Relaxed structures: CS2

In CS2, every S atom was replaced by Se or Te. Each began in the structure of CS2, and the atoms and the lattice relaxed within its symmetry.

CS2 (Pbcn), relaxed in rev-vdW-DF2 (Quantum ESPRESSO):
{"group": "Pbcn", "cell": {"a": 5.842, "b": 7.626, "c": 7.015}, "sites": [["C", "4c", 0, 0.1371, 0.75], ["S", "8d", 0.2277, 0.1386, 0.6333]]}

CSe2 (Pbcn), relaxed in rev-vdW-DF2 (Quantum ESPRESSO):
{"group": "Pbcn", "cell": {"a": 6.072, "b": 7.927, "c": 7.322}, "sites": [["C", "4c", 0, 0.1396, 0.75], ["Se", "8d", 0.2362, 0.143, 0.6234]]}

CSe2 (Pbcn), relaxed in PBEsol+D3 (GPAW):
{"group": "Pbcn", "cell": {"a": 5.892, "b": 7.674, "c": 6.987}, "sites": [["C", "4c", 0, 0.1332, 0.75], ["Se", "8d", 0.2433, 0.1376, 0.6186]]}

CTe2 (Pbcn), relaxed in PBEsol+D3 (GPAW):
{"group": "Pbcn", "cell": {"a": 6.191, "b": 7.862, "c": 7.298}, "sites": [["C", "4c", 0, 0.1282, 0.75], ["Te", "8d", 0.2441, 0.3573, 0.1039]]}
